Relaxed structures: GaBNP

Films of GaBNP with (11-20) faces were cut to different thicknesses. Each has the bulk's composition, and bare surfaces. Indices refer to the conventional cell of the ordered crystal (P3m1). The in-plane lattice was held at the bulk's, and all atoms relaxed.

GaBNP (P3m1), relaxed in HSE06:
{"group": "P3m1", "cell": {"a": 3.183, "c": 5.353}, "sites": [["B", "1a", 0, 0, 0.5426], ["Ga", "1b", "1/3", "2/3", 0.9652], ["N", "1a", 0, 0, 0.8369], ["P", "1b", "1/3", "2/3", 0.4053]]}

The (11-20) surface of GaBNP (P3m1), 4.8 Å film, relaxed in HSE06:
12
Lattice="5.3528 0 0 0 5.5149 0 0 0 16.1786" pbc="T T F"
P 3.138 2.679 6.289
Ga 0.049 2.947 6.641
N 1.009 4.551 6.611
B 2.386 4.401 6.761
Ga 0.259 0.074 8.089
P 3.258 0.063 8.089
N 0.917 1.891 8.089
B 2.473 1.907 8.089
B 2.386 4.401 9.418
Ga 0.049 2.947 9.538
N 1.009 4.551 9.568
P 3.138 2.679 9.89

The (11-20) surface of GaBNP (P3m1), 4.8 Å film, relaxed in PBEsol:
12
Lattice="5.3514 0 0 0 5.5053 0 0 0 16.1786" pbc="T T F"
P 3.131 2.669 6.288
Ga 0.041 2.94 6.644
N 1.011 4.546 6.607
B 2.394 4.397 6.762
Ga 0.249 0.068 8.089
P 3.261 0.067 8.089
N 0.927 1.883 8.089
B 2.475 1.911 8.089
B 2.394 4.397 9.417
Ga 0.041 2.94 9.535
N 1.011 4.546 9.571
P 3.131 2.669 9.891

The (11-20) surface of GaBNP (P3m1), 4.8 Å film, relaxed in r2SCAN:
12
Lattice="5.3603 0 0 0 5.5226 0 0 0 16.1786" pbc="T T F"
P 3.147 2.686 6.283
Ga 0.047 2.951 6.641
N 1.009 4.557 6.611
B 2.391 4.41 6.754
Ga 0.25 0.072 8.089
P 3.265 0.06 8.089
N 0.92 1.89 8.089
B 2.477 1.906 8.089
B 2.391 4.41 9.424
Ga 0.047 2.951 9.538
N 1.009 4.557 9.567
P 3.147 2.686 9.896

The (11-20) surface of GaBNP (P3m1), 6.4 Å film, relaxed in HSE06:
16
Lattice="5.3528 0 0 0 5.5149 0 0 0 17.7679" pbc="T T F"
P 3.135 2.689 6.249
Ga 0.017 2.928 6.689
N 1.001 4.515 6.685
B 2.386 4.381 6.81
N 0.914 1.877 8.048
B 2.468 1.883 8.004
P 3.23 0.043 8.112
Ga 0.232 0.067 8.065
Ga 0.232 2.824 9.703
P 3.23 2.801 9.656
N 0.914 4.634 9.72
B 2.468 4.64 9.764
B 2.386 1.624 10.958
Ga 0.017 0.17 11.078
N 1.001 1.758 11.082
P 3.135 5.447 11.519

The (11-20) surface of GaBNP (P3m1), 6.4 Å film, relaxed in PBEsol:
16
Lattice="5.3514 0 0 0 5.5053 0 0 0 17.7679" pbc="T T F"
P 3.129 2.68 6.251
Ga 0.009 2.921 6.694
N 1.004 4.509 6.685
B 2.396 4.377 6.81
B 2.47 1.883 8.008
P 3.231 0.046 8.113
Ga 0.221 0.064 8.067
N 0.92 1.872 8.053
Ga 0.221 2.817 9.701
P 3.231 2.798 9.655
N 0.92 4.624 9.714
B 2.47 4.636 9.76
B 2.396 1.624 10.957
Ga 0.009 0.168 11.074
N 1.004 1.756 11.083
P 3.129 5.433 11.517

The (11-20) surface of GaBNP (P3m1), 6.4 Å film, relaxed in r2SCAN:
16
Lattice="5.3603 0 0 0 5.5226 0 0 0 17.7679" pbc="T T F"
P 3.144 2.697 6.246
Ga 0.016 2.931 6.69
N 1.001 4.521 6.685
B 2.391 4.391 6.802
B 2.472 1.883 8.004
P 3.238 0.042 8.104
Ga 0.223 0.066 8.061
N 0.915 1.877 8.051
Ga 0.223 2.827 9.707
P 3.238 2.804 9.664
N 0.915 4.638 9.717
B 2.472 4.644 9.764
B 2.391 1.63 10.966
Ga 0.016 0.17 11.078
N 1.001 1.76 11.083
P 3.144 5.458 11.522

The (11-20) surface of GaBNP (P3m1), 7.9 Å film, relaxed in HSE06:
20
Lattice="5.3528 0 0 0 5.5149 0 0 0 19.3572" pbc="T T F"
P 3.123 2.673 6.27
Ga 0.01 2.917 6.692
N 0.986 4.508 6.666
B 2.371 4.377 6.785
B 2.467 1.877 8.033
Ga 0.225 0.048 8.074
P 3.23 0.044 8.064
N 0.903 1.865 8.077
Ga 0.226 2.806 9.679
P 3.206 2.777 9.679
N 0.917 4.641 9.679
B 2.474 4.629 9.679
Ga 0.225 0.048 11.283
P 3.23 0.044 11.293
N 0.903 1.865 11.28
B 2.467 1.877 11.324
B 2.371 4.377 12.573
Ga 0.01 2.917 12.665
N 0.986 4.508 12.691
P 3.123 2.673 13.087

The (11-20) surface of GaBNP (P3m1), 7.9 Å film, relaxed in PBEsol:
20
Lattice="5.3514 0 0 0 5.5053 0 0 0 19.3572" pbc="T T F"
P 3.117 2.664 6.273
Ga 0.004 2.909 6.695
N 0.989 4.502 6.666
B 2.38 4.372 6.787
B 2.469 1.878 8.038
Ga 0.215 0.045 8.077
P 3.232 0.047 8.066
N 0.909 1.86 8.082
Ga 0.213 2.8 9.679
P 3.207 2.773 9.679
N 0.922 4.631 9.679
B 2.476 4.623 9.679
Ga 0.215 0.045 11.28
P 3.232 0.047 11.292
N 0.909 1.86 11.275
B 2.469 1.878 11.319
B 2.38 4.372 12.571
Ga 0.004 2.909 12.662
N 0.989 4.502 12.691
P 3.117 2.664 13.084

The (11-20) surface of GaBNP (P3m1), 7.9 Å film, relaxed in r2SCAN:
20
Lattice="5.3603 0 0 0 5.5226 0 0 0 19.3572" pbc="T T F"
P 3.133 2.682 6.262
Ga 0.009 2.921 6.689
N 0.987 4.514 6.666
B 2.376 4.386 6.776
B 2.472 1.878 8.031
Ga 0.218 0.047 8.072
P 3.238 0.043 8.057
N 0.905 1.866 8.078
Ga 0.218 2.809 9.679
P 3.214 2.78 9.679
N 0.918 4.647 9.679
B 2.478 4.635 9.679
Ga 0.218 0.047 11.285
P 3.238 0.043 11.3
N 0.905 1.866 11.28
B 2.472 1.878 11.326
B 2.376 4.386 12.581
Ga 0.009 2.921 12.668
N 0.987 4.514 12.691
P 3.133 2.682 13.095

The (11-20) surface of GaBNP (P3m1), 9.5 Å film, relaxed in HSE06:
24
Lattice="5.3528 0 0 0 5.5149 0 0 0 20.9465" pbc="T T F"
P 3.115 2.671 6.255
Ga 0 2.909 6.693
N 0.981 4.499 6.685
B 2.366 4.368 6.794
B 2.457 1.87 8.016
Ga 0.218 0.044 8.083
P 3.223 0.039 8.072
N 0.896 1.858 8.071
P 3.209 2.779 9.64
Ga 0.219 2.796 9.687
N 0.912 4.63 9.701
B 2.477 4.625 9.697
N 0.912 1.873 11.245
B 2.477 1.868 11.25
Ga 0.219 0.039 11.259
P 3.209 0.022 11.307
Ga 0.218 2.802 12.863
P 3.223 2.797 12.874
N 0.896 4.616 12.876
B 2.457 4.627 12.931
B 2.366 1.611 14.152
Ga 0 0.151 14.254
N 0.981 1.741 14.262
P 3.115 5.428 14.691

The (11-20) surface of GaBNP (P3m1), 9.5 Å film, relaxed in PBEsol:
24
Lattice="5.3514 0 0 0 5.5053 0 0 0 20.9465" pbc="T T F"
P 3.108 2.662 6.261
Ga 5.345 2.9 6.696
N 0.983 4.492 6.687
B 2.375 4.363 6.797
B 2.459 1.87 8.022
Ga 0.208 0.042 8.087
P 3.225 0.041 8.075
N 0.901 1.853 8.078
P 3.21 2.776 9.642
Ga 0.209 2.791 9.688
N 0.917 4.622 9.702
B 2.48 4.619 9.698
N 0.917 1.869 11.245
B 2.48 1.866 11.249
Ga 0.209 0.038 11.258
P 3.21 0.023 11.305
Ga 0.208 2.794 12.86
P 3.225 2.794 12.872
N 0.901 4.606 12.868
B 2.459 4.622 12.924
B 2.375 1.611 14.149
Ga 5.345 0.148 14.25
N 0.983 1.74 14.26
P 3.108 5.414 14.685

The (11-20) surface of GaBNP (P3m1), 9.5 Å film, relaxed in r2SCAN:
24
Lattice="5.3603 0 0 0 5.5226 0 0 0 20.9465" pbc="T T F"
P 3.124 2.679 6.249
Ga 0 2.911 6.689
N 0.981 4.505 6.684
B 2.371 4.378 6.784
B 2.462 1.871 8.014
Ga 0.21 0.043 8.08
P 3.231 0.039 8.062
N 0.897 1.859 8.072
P 3.217 2.783 9.64
Ga 0.213 2.799 9.688
N 0.912 4.636 9.7
B 2.483 4.632 9.695
N 0.912 1.875 11.247
Ga 0.213 0.038 11.259
P 3.217 0.022 11.306
B 2.483 1.87 11.252
Ga 0.21 2.805 12.867
P 3.231 2.8 12.884
N 0.897 4.62 12.875
B 2.462 4.632 12.933
B 2.371 1.617 14.163
Ga 0 0.15 14.257
N 0.981 1.743 14.263
P 3.124 5.44 14.698
